Relaxed structures from a DFT study of Y on La's site in La2O3 (P-3m1)

They can include metastable forms and reference structures, such as a clean host or a free molecule. Learned potentials proposed many of the starting structures, and made any amorphous part.

A periodic cell (La23O36Y), relaxed in r2SCAN:
60
Lattice="7.8705 0 -6.1266 -3.9353 6.8161 -6.1266 3.9353 6.8161 6.1266" pbc="T T T"
O 1.959 5.701 -8.303
O 5.902 5.685 -8.299
O 3.937 9.088 -8.329
La 3.924 4.555 -7.642
La 5.881 7.949 -7.632
La 1.979 7.973 -7.631
O 7.853 0.072 -6.129
O 1.974 3.434 -6.147
O 5.976 3.378 -6.132
O -0.025 6.828 -6.097
O 3.941 6.831 -6.149
O 7.876 6.786 -6.097
O 1.985 10.216 -6.148
O 5.887 10.217 -6.147
La 3.962 2.268 -4.614
La -1.976 5.701 -4.614
La 1.962 5.676 -4.614
La 5.936 5.658 -4.619
La -0.031 9.071 -4.62
La 3.936 9.088 -4.605
La 7.879 9.083 -4.614
La 5.906 12.534 -4.619
Y 7.869 2.269 -4.512
O 5.981 1.19 -3.971
O 7.881 4.447 -3.972
O -0.009 4.548 -3.97
O 3.953 4.547 -3.97
O 5.909 7.945 -3.955
O -2.052 7.992 -3.973
O 1.961 7.952 -3.955
O 3.939 11.367 -3.953
O 7.86 11.371 -3.967
O 0.002 2.271 -2.219
O 3.944 2.272 -2.175
O 1.973 5.669 -2.167
O 5.929 5.676 -2.178
O 9.837 5.673 -2.173
O -0.014 9.068 -2.177
O 3.936 9.089 -2.161
O 7.879 9.097 -2.165
O 1.954 12.499 -2.165
La 1.944 1.157 -1.488
La -0.001 4.509 -1.487
La 3.95 4.549 -1.517
La 7.885 4.524 -1.505
La 1.967 7.942 -1.509
La 5.912 7.953 -1.51
La 9.871 7.964 -1.488
La 0 11.343 -1.516
La 3.927 11.368 -1.508
O 1.924 3.363 -0.017
O 3.95 6.795 -0.015
O 7.894 6.835 0.031
O 1.942 10.222 -0.013
La 1.954 5.66 1.513
La 5.904 5.691 1.514
La 3.935 9.087 1.498
O 3.933 4.528 2.16
O 1.969 7.94 2.156
O 5.914 7.961 2.156

A periodic cell (La23O36Y, charge +2), relaxed in r2SCAN:
60
Lattice="7.8705 0 -6.1266 -3.9353 6.8161 -6.1266 3.9353 6.8161 6.1266" pbc="T T T"
O 1.896 5.741 -8.382
O 5.901 5.682 -8.361
O 3.918 9.077 -8.414
La 3.909 4.597 -7.692
La 5.852 7.909 -7.64
La 2.042 7.942 -7.495
O 5.833 3.584 -6.226
O 3.908 6.842 -6.193
O 1.948 10.126 -6.159
O 7.852 6.779 -6.116
O 0.065 6.898 -6.124
O 5.793 10.218 -6.08
O 2.075 3.442 -6.05
O 7.299 0.522 -5.655
La 3.933 2.337 -4.754
O 6.303 1.084 -4.649
La 1.989 5.634 -4.56
La -1.926 5.656 -4.59
La 5.945 5.658 -4.629
La 0.033 9.04 -4.586
La 7.847 9.067 -4.63
La 5.757 12.325 -4.628
Y 8.149 2.426 -4.525
La 3.919 9.059 -4.535
O 7.848 11.389 -4.068
O -0.016 4.536 -3.962
O 7.943 4.537 -3.965
O -1.983 7.949 -3.979
O 5.887 7.934 -3.95
O 3.963 4.541 -3.949
O 1.988 7.901 -3.887
O 3.797 11.324 -3.865
O 4.112 2.201 -2.352
O 0.021 2.228 -2.17
O 5.922 5.652 -2.176
O 7.83 9.122 -2.178
O 1.999 5.604 -2.105
O 9.892 5.721 -2.08
O -0.018 9.033 -2.127
O 3.942 9.09 -2.076
O 1.85 12.599 -1.985
La 2.109 1.257 -1.588
La -0.03 4.515 -1.482
La 4.016 4.502 -1.54
La 7.881 4.531 -1.518
La 1.972 7.894 -1.466
La 5.901 7.919 -1.52
La 9.794 8.035 -1.531
La -0.015 11.24 -1.524
La 3.874 11.39 -1.467
O 7.773 6.746 0.04
O 1.961 10.233 -0.015
O 1.922 3.261 0.073
O 3.974 6.753 0.058
La 2.016 5.707 1.542
La 5.852 5.729 1.538
La 3.941 9.079 1.513
O 5.947 8.003 2.147
O 3.938 4.495 2.22
O 1.954 7.97 2.153

A periodic cell (La23O36Y, charge -2), relaxed in r2SCAN:
60
Lattice="7.8705 0 -6.1266 -3.9353 6.8161 -6.1266 3.9353 6.8161 6.1266" pbc="T T T"
O 5.921 5.691 -8.332
O 3.94 9.089 -8.337
O 2.108 5.664 -8.249
La 1.883 7.963 -7.708
La 5.866 7.956 -7.651
La 3.984 4.536 -7.603
O 6.085 3.421 -6.163
O 5.882 10.121 -6.202
O 1.98 3.444 -6.136
O -0.015 6.846 -6.135
O 4.023 6.794 -6.093
O 7.874 6.795 -6.079
La -2.015 5.715 -4.642
La 1.982 5.654 -4.637
La 5.939 5.67 -4.592
La 3.933 9.04 -4.628
La -0.026 9.096 -4.648
La 7.873 9.101 -4.588
La 3.935 2.188 -4.537
Y 7.929 2.337 -4.546
La 5.841 12.618 -4.543
O 6.074 1.29 -4.029
O -0.022 4.579 -4.012
O 3.969 4.566 -3.953
O 1.952 7.938 -3.98
O -2.037 8 -3.998
O 3.983 11.246 -4.002
O 7.859 11.373 -3.96
O 7.882 4.484 -3.918
O 5.918 7.947 -3.908
O 0.003 2.294 -2.238
O 1.969 5.689 -2.188
O -0.021 9.055 -2.216
O 3.921 9.103 -2.158
O 3.892 2.434 -2.106
O 5.935 5.713 -2.14
O 9.819 5.683 -2.137
O 7.901 9.096 -2.127
O 1.855 12.42 -2.127
La 2.001 1.104 -1.56
La 3.964 11.483 -1.577
La 0.009 4.513 -1.502
La 7.87 4.505 -1.467
La 3.965 4.628 -1.477
La 1.966 7.963 -1.525
La 5.905 8.001 -1.472
La -0.049 11.318 -1.493
La 9.912 7.974 -1.45
O 3.88 6.865 -0.055
O 0.003 0.088 -0.018
O 5.926 3.405 -0.023
O 7.874 6.841 0.044
O 1.851 10.189 0.032
O 1.847 3.412 0.073
La 1.95 5.676 1.539
La 3.883 9.126 1.463
La 6.001 5.729 1.583
O 3.923 4.542 2.141
O 5.787 8.019 2.116
O 1.953 7.948 2.193

A periodic cell (La23O36Y), relaxed in r2SCAN:
60
Lattice="7.8705 0 -6.1266 -3.9353 6.8161 -6.1266 3.9353 6.8161 6.1266" pbc="T T T"
O 1.952 5.707 -8.304
O 5.902 5.687 -8.311
O 3.951 9.074 -8.33
La 3.934 4.55 -7.64
La 5.884 7.941 -7.62
La 1.982 7.977 -7.633
O 5.883 3.42 -6.186
O 3.937 6.826 -6.15
O 2.007 10.208 -6.151
O 7.865 0.185 -6.072
O 1.986 3.429 -6.131
O -0.031 6.841 -6.08
O 7.869 6.772 -6.097
O 5.884 10.207 -6.147
La 3.953 2.274 -4.611
La -1.967 5.708 -4.617
La 1.966 5.672 -4.608
La 5.932 5.656 -4.616
La -0.025 9.063 -4.616
La 3.937 9.093 -4.601
La 7.871 9.088 -4.616
La 5.901 12.55 -4.611
Y 7.904 2.229 -4.516
O 5.981 1.206 -3.968
O 7.872 4.432 -3.98
O -0.009 4.551 -3.97
O 5.904 7.939 -3.957
O 7.86 11.379 -3.987
O 3.951 4.554 -3.949
O 1.966 7.95 -3.946
O -2.028 7.989 -3.949
O 3.93 11.376 -3.948
O -0.015 2.284 -2.221
O 3.936 2.277 -2.16
O 1.971 5.665 -2.156
O 5.936 5.674 -2.17
O 9.84 5.678 -2.163
O -0.004 9.068 -2.167
O 3.937 9.092 -2.154
O 7.868 9.094 -2.186
O 1.942 12.502 -2.149
La 1.929 1.171 -1.475
La -0.012 4.519 -1.485
La 7.887 4.509 -1.509
La 3.955 4.553 -1.51
La 1.972 7.936 -1.501
La 5.913 7.952 -1.509
La 9.856 7.98 -1.486
La -0.004 11.325 -1.52
La 3.927 11.371 -1.506
O 1.897 3.337 0.007
O 3.952 6.793 -0.012
O 7.897 6.857 0.041
O 1.942 10.222 -0.022
La 1.942 5.655 1.519
La 5.898 5.699 1.52
La 3.931 9.09 1.5
O 1.962 7.938 2.149
O 3.933 4.525 2.16
O 5.904 7.962 2.166

A periodic cell (La23O36Y, charge -2), relaxed in r2SCAN:
60
Lattice="7.8705 0 -6.1266 -3.9353 6.8161 -6.1266 3.9353 6.8161 6.1266" pbc="T T T"
O 1.931 5.745 -8.378
O 3.936 9.094 -8.354
O 5.894 5.725 -8.295
La 1.978 7.996 -7.676
La 3.924 4.618 -7.627
La 5.874 7.987 -7.594
O 5.819 3.47 -6.223
O 3.837 6.896 -6.205
O 1.962 3.552 -6.089
O -0.018 6.83 -6.09
O 7.837 6.806 -6.099
O 1.885 10.159 -6.101
O 5.883 10.219 -6.15
La 3.961 2.319 -4.65
La 5.908 12.534 -4.665
La -1.974 5.708 -4.607
La 1.951 5.686 -4.593
La 7.819 9 -4.568
La -0.027 9.076 -4.603
La 3.873 9.13 -4.646
Y 7.936 2.176 -4.544
La 5.998 5.68 -4.545
O 7.882 4.317 -4.07
O 5.981 1.209 -4.041
O 5.753 7.979 -4.008
O 3.911 11.403 -4.005
O 7.861 11.389 -4.008
O -0.015 4.574 -3.922
O 3.917 4.566 -3.943
O -2.011 7.987 -3.908
O 1.95 7.953 -3.904
O -0.03 2.278 -2.225
O 3.919 2.254 -2.215
O 3.943 9.116 -2.169
O 7.803 9.234 -2.165
O 1.956 12.513 -2.208
O 5.797 5.569 -2.114
O 1.924 5.668 -2.11
O 9.98 5.655 -2.112
O 0.013 9.07 -2.136
La 7.9 4.627 -1.596
La 5.964 7.877 -1.591
La 9.734 7.963 -1.588
La 1.906 1.166 -1.516
La -0.061 4.502 -1.459
La 3.873 4.514 -1.48
La 2.004 7.944 -1.476
La 0.048 11.314 -1.491
La 3.935 11.382 -1.543
O 2.043 10.284 -0.067
O 1.876 3.229 -0.026
O 3.934 6.807 -0.027
O 7.886 6.838 -0.029
O 0.092 0.127 0.09
La 5.851 5.702 1.476
La 3.966 9.14 1.463
La 1.863 5.734 1.578
O 2.047 8.037 2.09
O 5.917 7.974 2.1
O 3.914 4.524 2.156

A periodic cell (La23O36Y, charge -2), relaxed in r2SCAN:
60
Lattice="7.8705 0 -6.1266 -3.9353 6.8161 -6.1266 3.9353 6.8161 6.1266" pbc="T T T"
O 1.93 5.705 -8.329
O 5.907 5.675 -8.268
O 4.054 9.071 -8.308
La 2.004 8.073 -7.723
La 3.879 4.617 -7.634
La 5.918 7.94 -7.626
O 3.916 6.862 -6.188
O 6.097 3.322 -6.053
O -0.137 6.789 -6.08
O 5.964 10.173 -6.115
La 1.893 5.711 -4.673
La -0.091 9.094 -4.682
La 3.94 9.057 -4.662
La 5.89 12.461 -4.678
La 4.072 2.281 -4.576
La 5.921 5.574 -4.566
La -2.003 5.723 -4.616
La 7.876 9.093 -4.605
Y 7.734 2.394 -4.447
O 3.821 4.594 -4.096
O 6.046 1.031 -4.036
O -0.042 4.557 -3.953
O 8.007 4.555 -4.034
O -2.111 8.009 -4.04
O 1.927 7.981 -4.031
O 5.926 7.957 -3.965
O 3.924 11.337 -4.019
O 7.86 11.365 -3.929
O -0.025 9.065 -2.253
O 1.958 12.49 -2.26
O 3.841 2.164 -2.18
O -0.005 2.273 -2.207
O 1.977 5.699 -2.229
O 9.83 5.678 -2.201
O 3.915 9.097 -2.228
O 5.893 5.833 -2.145
O 7.894 9.145 -2.114
La 3.999 4.474 -1.625
La 7.791 4.522 -1.596
La 1.953 7.949 -1.565
La -0.012 11.364 -1.56
La 3.912 11.373 -1.556
La 1.911 1.114 -1.508
La 0.047 4.519 -1.487
La 9.865 7.935 -1.482
La 5.906 8.028 -1.498
O 2.008 3.44 -0.104
O 5.898 3.411 -0.066
O 5.791 10.309 -0.104
O -0.007 13.508 -0.141
O 0.098 6.847 -0.043
O 7.916 6.832 0.019
O 3.924 6.901 0.024
O 1.924 10.232 -0.046
La 5.906 5.713 1.445
La 2.014 5.722 1.456
La 3.942 9.102 1.492
O 3.951 4.542 2.108
O 5.912 7.978 2.105
O 1.97 7.988 2.186

A periodic cell (La47O72Y), relaxed in r2SCAN:
120
Lattice="-11.8058 -6.8161 0 0 -13.6322 0 -7.8705 0 12.2532" pbc="T T T"
O -11.809 -20.362 0.009
O -9.902 -17.081 0.003
O -5.905 -17.037 0.004
O -11.803 -13.651 0.033
O -7.869 -13.633 0.007
O -3.918 -13.622 0.031
O -1.893 -10.267 0.009
O -9.838 -10.225 0.006
O -5.902 -10.223 0.006
O -7.886 -6.807 0.031
O -3.936 -6.821 0.004
O -1.961 -3.408 0.004
La -9.856 -14.79 1.512
La -5.904 -14.771 1.511
La -11.805 -11.357 1.511
La -7.869 -11.359 1.519
La -3.907 -11.367 1.512
La -5.899 -7.954 1.511
La -1.947 -7.977 1.512
La -9.846 -7.923 1.511
La -7.899 -4.549 1.512
La -3.934 -4.543 1.516
La -1.956 -1.108 1.511
Y -11.808 -18.179 1.613
O -11.803 -16.006 2.152
O -7.881 -15.91 2.162
O -9.839 -12.506 2.174
O -5.893 -12.494 2.174
O -1.882 -12.448 2.155
O -11.804 -9.074 2.161
O -7.877 -9.081 2.173
O -3.923 -9.097 2.162
O -5.91 -5.676 2.17
O -1.964 -5.691 2.17
O -9.924 -5.629 2.152
O -3.926 -2.266 2.171
O -11.807 -18.178 3.924
O -13.757 -14.778 3.948
O -9.853 -14.777 3.949
O -13.772 -7.937 3.949
O -9.836 -7.934 3.948
O -7.885 -4.553 3.948
O -5.907 -14.772 3.956
O -11.805 -11.353 3.955
O -7.87 -11.36 3.966
O -3.921 -11.37 3.95
O -5.895 -7.954 3.956
O -3.933 -4.546 3.959
La -13.758 -19.305 4.62
La -11.805 -15.924 4.618
La -7.874 -15.906 4.616
La -13.77 -12.501 4.616
La -9.841 -12.501 4.617
La -5.897 -12.498 4.618
La -11.802 -9.083 4.615
La -7.871 -9.081 4.617
La -3.931 -9.092 4.616
La -9.854 -5.67 4.619
La -5.905 -5.678 4.617
La -3.931 -2.271 4.616
O -13.758 -17.047 6.121
O -15.728 -13.639 6.125
O -11.808 -13.63 6.13
O -7.877 -13.647 6.12
O -13.773 -10.213 6.125
O -9.847 -10.21 6.12
O -5.886 -10.223 6.12
O -15.741 -6.821 6.131
O -11.806 -6.802 6.12
O -7.865 -6.815 6.131
O -9.85 -3.417 6.121
O -5.913 -3.415 6.124
La -13.766 -14.764 7.647
La -15.739 -11.361 7.639
La -11.799 -11.357 7.648
La -7.87 -11.36 7.628
La -13.781 -7.95 7.645
La -7.868 -4.553 7.646
La -5.909 -1.133 7.648
La -15.747 -18.182 7.653
La -9.838 -14.759 7.652
La -9.829 -7.956 7.652
La -5.903 -7.959 7.65
La -11.804 -4.545 7.655
O -15.731 -15.904 8.304
O -11.801 -15.903 8.308
O -13.77 -12.491 8.304
O -9.839 -12.493 8.29
O -5.903 -12.499 8.291
O -15.748 -9.09 8.303
O -11.81 -9.08 8.304
O -7.867 -9.088 8.292
O -13.774 -5.68 8.307
O -9.837 -5.684 8.309
O -5.897 -5.684 8.303
O -7.874 -2.282 8.305
O -7.869 -11.36 10.039
O -15.747 -18.172 10.102
O -17.703 -14.776 10.102
O -13.766 -14.763 10.098
O -9.829 -14.763 10.103
O -15.739 -11.36 10.091
O -11.801 -11.351 10.102
O -17.719 -7.951 10.102
O -13.782 -7.951 10.098
O -9.837 -7.961 10.104
O -7.866 -4.554 10.099
O -11.805 -4.544 10.101
La -17.739 -19.294 10.775
La -15.731 -15.901 10.752
La -11.795 -15.9 10.757
La -17.701 -12.506 10.754
La -13.768 -12.489 10.755
La -9.807 -12.476 10.774
La -15.753 -9.087 10.754
La -11.814 -9.081 10.75
La -7.867 -9.123 10.775
La -13.78 -5.673 10.756
La -9.839 -5.691 10.757
La -7.872 -2.283 10.751

A periodic cell (La47O72Y, charge +2), relaxed in r2SCAN:
120
Lattice="-11.8058 -6.8161 0 0 -13.6322 0 -7.8705 0 12.2532" pbc="T T T"
O -11.796 -13.608 0.01
O -7.881 -13.606 0.006
O -9.838 -10.204 0.007
O -7.898 -6.795 0.012
O -3.942 -6.811 0.004
O -9.988 -17.078 0.119
O -3.907 -13.573 0.146
O -5.841 -10.27 0.1
O -1.983 -10.212 0.117
O -1.95 -3.368 0.074
O -0.891 -12.924 0.708
La -4.027 -11.301 1.411
Y -11.589 -17.932 1.536
La -9.824 -14.71 1.541
La -5.9 -14.738 1.525
La -11.805 -11.364 1.539
La -7.877 -11.342 1.541
La -1.969 -7.971 1.525
La -5.912 -7.945 1.522
La -3.951 -4.585 1.524
La -7.876 -4.532 1.522
La -2.029 -1.323 1.454
La -9.813 -7.936 1.559
O -9.901 -5.602 2.14
O -11.768 -15.861 2.191
O -7.878 -15.888 2.163
O -9.838 -12.464 2.218
O -5.921 -12.467 2.188
O -11.801 -9.084 2.179
O -7.877 -9.071 2.191
O -3.962 -9.074 2.18
O -5.927 -5.675 2.181
O -1.972 -5.68 2.181
O -3.973 -2.317 2.179
O -11.983 -18.212 3.752
O -3.77 -11.45 3.792
O -13.804 -7.798 3.82
O -13.782 -14.78 3.964
O -9.836 -14.749 3.998
O -5.903 -14.748 3.961
O -11.821 -11.334 4.002
O -7.861 -11.343 4.006
O -9.844 -7.907 3.957
O -5.903 -7.949 3.978
O -7.902 -4.529 3.965
O -3.941 -4.539 3.979
La -11.82 -15.919 4.623
La -7.864 -15.882 4.615
La -13.786 -12.509 4.62
La -5.851 -12.473 4.604
La -7.88 -9.063 4.638
La -3.932 -9.126 4.598
La -11.841 -9.038 4.603
La -5.923 -5.672 4.63
La -9.912 -5.629 4.583
La -3.926 -2.245 4.615
La -9.842 -12.468 4.654
La -13.763 -19.304 4.877
O -15.727 -20.417 6.13
O -13.767 -17.068 6.126
O -9.976 -17.097 6.078
O -15.73 -13.654 6.139
O -5.793 -10.261 6.1
O -9.858 -10.164 6.138
O -13.793 -10.087 6.115
O -11.823 -6.762 6.084
O -7.894 -6.79 6.136
O -5.891 -3.374 6.13
O -11.84 -13.658 6.156
O -7.838 -13.634 6.157
La -13.774 -14.718 7.638
La -9.873 -14.747 7.646
La -7.869 -11.372 7.636
La -15.768 -11.319 7.639
La -11.812 -11.315 7.628
La -9.814 -7.955 7.634
La -5.87 -7.935 7.64
La -7.887 -4.576 7.621
La -5.955 -1.117 7.639
La -15.747 -18.136 7.69
La -13.804 -7.962 7.707
La -11.785 -4.525 7.703
O -15.716 -15.872 8.342
O -11.818 -15.889 8.344
O -9.858 -12.478 8.261
O -5.891 -12.476 8.323
O -13.786 -12.441 8.282
O -15.792 -9.052 8.337
O -11.812 -9.053 8.318
O -7.839 -9.097 8.274
O -13.774 -5.673 8.318
O -9.844 -5.688 8.326
O -5.905 -5.669 8.295
O -7.919 -2.294 8.272
O -15.748 -18.131 10.132
O -17.703 -14.772 10.109
O -13.757 -14.718 10.118
O -9.844 -14.742 10.138
O -7.883 -11.363 10.091
O -15.753 -11.32 10.1
O -11.822 -11.328 10.093
O -13.802 -7.96 10.143
O -9.822 -7.967 10.103
O -17.779 -7.916 10.13
O -7.883 -4.558 10.079
O -11.787 -4.529 10.137
La -17.684 -19.265 10.731
La -13.809 -12.453 10.733
La -9.875 -12.443 10.746
La -7.86 -9.085 10.745
La -7.887 -2.33 10.69
La -15.708 -15.85 10.769
La -11.825 -15.907 10.758
La -17.711 -12.492 10.756
La -15.814 -9.052 10.765
La -11.803 -9.048 10.755
La -13.771 -5.663 10.765
La -9.83 -5.713 10.766
O -13.798 -17.026 12.236
O -19.552 -6.891 12.207

A periodic cell (La47O72Y, charge -2), relaxed in r2SCAN:
120
Lattice="-11.8058 -6.8161 0 0 -13.6322 0 -7.8705 0 12.2532" pbc="T T T"
O -9.949 -17.096 0.036
O -11.811 -13.647 0.029
O -3.935 -13.619 0.019
O -7.903 -6.799 0.008
La -9.856 -14.775 1.509
La -11.825 -11.348 1.51
La -7.916 -11.32 1.522
La -5.908 -7.963 1.512
La -1.952 -7.985 1.512
La -9.867 -7.909 1.515
La -3.948 -4.588 1.516
La -7.905 -4.538 1.514
Y -11.758 -18.127 1.605
La -5.83 -14.713 1.575
La -3.903 -11.449 1.576
La -2.039 -1.06 1.576
O -7.891 -15.904 2.131
O -6.008 -12.412 2.131
O -1.785 -12.391 2.101
O -11.807 -9.076 2.137
O -3.932 -9.082 2.139
O -3.933 -2.391 2.124
O -11.808 -15.97 2.171
O -9.859 -12.502 2.174
O -7.89 -9.052 2.184
O -5.94 -5.683 2.173
O -1.966 -5.698 2.171
O -9.917 -5.634 2.168
O -11.813 -18.163 3.945
O -9.879 -14.761 3.95
O -6.027 -14.828 4
O -13.756 -14.749 3.951
O -11.805 -11.373 3.954
O -7.872 -11.35 3.999
O -3.92 -11.221 4
O -13.654 -8.005 3.999
O -9.826 -7.926 3.96
O -5.912 -7.928 3.959
O -7.903 -4.563 3.95
O -3.947 -4.537 3.98
La -13.835 -19.343 4.55
La -11.831 -15.921 4.63
La -7.929 -15.922 4.617
La -13.781 -12.472 4.623
La -9.83 -12.5 4.624
La -5.816 -12.532 4.555
La -11.766 -9.111 4.624
La -7.862 -9.081 4.628
La -3.935 -9.033 4.624
La -9.883 -5.67 4.631
La -5.919 -5.651 4.625
La -3.935 -2.169 4.554
O -9.877 -17.048 6.13
O -15.728 -13.609 6.138
O -3.937 -13.629 6.128
O -9.844 -10.215 6.139
O -13.752 -16.987 6.173
O -7.934 -13.664 6.168
O -11.814 -13.617 6.165
O -13.74 -10.239 6.164
O -5.889 -10.161 6.172
O -11.781 -6.812 6.17
O -7.87 -6.807 6.151
O -5.967 -3.435 6.166
La -15.757 -18.154 7.631
La -7.871 -11.361 7.608
La -15.744 -11.349 7.62
La -13.776 -7.945 7.622
La -11.825 -4.539 7.639
La -5.926 -1.135 7.625
La -13.761 -14.753 7.668
La -9.845 -14.744 7.676
La -11.812 -11.354 7.673
La -5.911 -7.961 7.663
La -9.845 -7.943 7.666
La -7.868 -4.545 7.656
O -15.728 -15.882 8.328
O -11.805 -15.897 8.337
O -13.779 -12.481 8.334
O -9.847 -12.483 8.319
O -5.908 -12.496 8.268
O -15.751 -9.082 8.277
O -11.815 -9.08 8.328
O -7.883 -9.081 8.298
O -13.795 -5.667 8.293
O -9.844 -5.671 8.315
O -5.901 -5.686 8.311
O -7.893 -2.275 8.325
O -7.866 -11.358 10.019
O -15.765 -18.152 10.09
O -17.71 -14.781 10.111
O -13.769 -14.756 10.119
O -9.835 -14.753 10.129
O -15.754 -11.341 10.071
O -11.806 -11.34 10.134
O -9.853 -7.952 10.109
O -17.728 -7.949 10.074
O -13.788 -7.937 10.076
O -7.867 -4.551 10.101
O -11.824 -4.548 10.086
La -15.757 -9.074 10.734
La -13.803 -5.661 10.74
La -17.749 -19.301 10.759
La -15.718 -15.882 10.778
La -11.8 -15.906 10.785
La -17.698 -12.505 10.751
La -13.788 -12.471 10.783
La -9.803 -12.464 10.804
La -11.834 -9.074 10.775
La -7.885 -9.123 10.776
La -9.85 -5.675 10.754
La -7.883 -2.271 10.775
O -19.63 -20.36 12.209
O -15.777 -13.602 12.217
O -17.724 -10.209 12.248
O -13.837 -10.178 12.212
O -9.708 -10.238 12.236
O -11.829 -6.827 12.25
O -9.843 -3.463 12.21
O -13.793 -3.44 12.214

A periodic cell (La23O36Y, charge +2), relaxed in r2SCAN:
60
Lattice="7.8705 0 -6.1266 -3.9353 6.8161 -6.1266 3.9353 6.8161 6.1266" pbc="T T T"
O 1.949 5.724 -8.276
O 5.885 5.701 -8.291
La 5.795 7.992 -7.701
La 3.904 4.591 -7.648
La 1.916 8.038 -7.628
O 3.89 7.154 -6.336
O 2.033 3.449 -6.169
O 0.033 6.937 -6.179
O 5.82 10.141 -6.182
O 2.003 10.19 -6.17
O 7.831 0.153 -6.112
O 6.171 3.334 -6.065
O 7.903 6.478 -5.914
Y 7.869 2.112 -4.869
La 3.993 2.299 -4.641
La -1.999 5.674 -4.628
La 1.953 5.687 -4.632
La -0.052 9.008 -4.588
La 3.939 9.061 -4.564
La 7.875 9.081 -4.618
La 6.048 5.617 -4.522
La 5.918 12.588 -4.541
O -0.009 4.568 -4.065
O 4.012 4.64 -4.069
O -2.092 7.946 -3.966
O 3.929 11.387 -3.988
O 7.839 11.374 -3.974
O 6 1.192 -3.922
O 1.956 7.946 -3.913
O 5.924 7.903 -3.935
O 7.878 3.987 -3.521
O 7.877 2.778 -2.6
O 0.014 2.265 -2.302
O 3.908 2.36 -2.229
O 1.993 5.649 -2.207
O 9.821 5.667 -2.156
O 7.9 9.149 -2.185
O 5.987 5.708 -2.122
O -0.035 8.975 -2.098
O 3.941 9.078 -2.084
O 1.922 12.493 -2.135
La 1.97 1.171 -1.57
La 9.872 7.963 -1.57
La -0.001 4.513 -1.534
La 3.984 4.6 -1.541
La 1.983 7.91 -1.496
La 5.968 8.013 -1.491
La -0.027 11.286 -1.486
La 3.924 11.379 -1.504
La 7.903 4.705 -1.131
O 7.955 6.906 -0.002
O 1.891 10.217 -0.003
O 1.74 3.31 0.054
O 3.855 6.651 0.081
La 1.996 5.616 1.533
La 3.928 9.08 1.46
La 5.828 5.669 1.581
O 1.953 7.914 2.111
O 5.936 7.952 2.089
O 3.925 4.441 2.222

A periodic cell (La23O36Y, charge -2), relaxed in r2SCAN:
60
Lattice="7.8705 0 -6.1266 -3.9353 6.8161 -6.1266 3.9353 6.8161 6.1266" pbc="T T T"
O 6.039 5.646 -8.252
O 3.875 9.208 -8.284
O 1.84 5.606 -8.225
La 3.954 4.659 -7.712
La 2.028 7.908 -7.677
La 5.771 7.935 -7.695
O 3.941 6.831 -6.158
O 5.86 10.183 -6.155
O 5.984 3.375 -6.125
O -0.045 6.851 -6.068
O 7.836 0.214 -6.016
La 3.89 2.291 -4.639
La 5.964 5.608 -4.637
La 1.934 5.671 -4.644
La 7.886 9.016 -4.628
La 0.029 9.101 -4.631
La 3.959 9.105 -4.621
La -2.047 5.805 -4.536
La 5.981 12.572 -4.523
Y 7.804 2.126 -4.431
O 7.887 11.243 -4.053
O 5.822 1.24 -3.977
O 7.913 4.422 -3.98
O -0.025 4.545 -3.978
O 3.942 4.559 -4.002
O 5.912 7.91 -3.979
O 1.992 7.952 -3.981
O -1.965 8.136 -4.008
O 3.926 11.376 -3.933
O 0.023 2.274 -2.185
O 3.941 2.276 -2.178
O 1.99 5.674 -2.224
O 5.942 5.68 -2.21
O -0.007 9.047 -2.155
O 3.942 9.057 -2.184
O 7.868 9.107 -2.166
O 9.86 5.695 -2.101
O 1.914 12.502 -2.082
La 0.058 4.505 -1.465
La 3.953 4.537 -1.525
La 7.892 4.571 -1.462
La 1.967 7.928 -1.52
La 5.925 7.948 -1.523
La -0.019 11.282 -1.465
La 3.87 11.323 -1.464
La 1.982 1.172 -1.449
La 9.864 8.008 -1.445
O 2.095 3.466 -0.106
O 1.949 10.1 -0.072
O 5.917 3.478 0.047
O 3.958 6.778 -0.001
O 7.818 6.875 0.001
O 0.103 6.723 0.091
O 5.824 10.193 0.054
La 3.929 9.094 1.525
La 1.965 5.643 1.553
La 5.901 5.683 1.555
O 3.946 4.537 2.239
O 1.984 7.925 2.21
O 5.89 7.944 2.208

A periodic cell (La23O36Y, charge +2), relaxed in HSE06:
60
Lattice="7.8705 0 -6.1266 -3.9353 6.8161 -6.1266 3.9353 6.8161 6.1266" pbc="T T T"
O 1.902 5.747 -8.385
O 5.896 5.685 -8.357
O 3.912 9.071 -8.414
La 3.91 4.587 -7.687
La 5.859 7.912 -7.643
La 2.032 7.943 -7.485
O 5.818 3.586 -6.225
O 3.902 6.849 -6.193
O 1.948 10.124 -6.158
O 2.067 3.449 -6.054
O 7.851 6.784 -6.116
O 0.068 6.891 -6.121
O 5.792 10.225 -6.083
O 7.297 0.52 -5.651
La 3.924 2.35 -4.764
O 6.319 1.078 -4.669
La -1.924 5.649 -4.579
La 1.984 5.636 -4.551
La 5.946 5.655 -4.636
La 0.029 9.038 -4.589
La 7.852 9.065 -4.626
La 5.76 12.33 -4.63
Y 8.15 2.416 -4.518
La 3.916 9.065 -4.529
O 7.846 11.384 -4.062
O 7.946 4.529 -3.963
O -1.982 7.947 -3.974
O -0.016 4.534 -3.946
O 3.96 4.547 -3.946
O 1.986 7.904 -3.885
O 5.886 7.933 -3.949
O 3.801 11.33 -3.861
O 4.117 2.206 -2.365
O 0.021 2.233 -2.166
O 5.925 5.652 -2.186
O 7.831 9.118 -2.186
O 1.996 5.604 -2.106
O 9.893 5.715 -2.081
O -0.018 9.034 -2.138
O 3.943 9.085 -2.082
O 1.853 12.601 -1.985
La 2.116 1.257 -1.595
La -0.034 4.522 -1.473
La 4.015 4.508 -1.545
La 7.879 4.528 -1.52
La 1.97 7.895 -1.469
La 5.901 7.92 -1.52
La 9.791 8.034 -1.526
La -0.009 11.234 -1.535
La 3.877 11.385 -1.47
O 7.778 6.752 0.041
O 1.968 10.231 -0.012
O 1.923 3.252 0.072
O 3.969 6.751 0.057
La 2.015 5.704 1.547
La 5.859 5.732 1.53
La 3.936 9.081 1.521
O 5.945 8.004 2.15
O 3.946 4.499 2.216
O 1.956 7.963 2.161
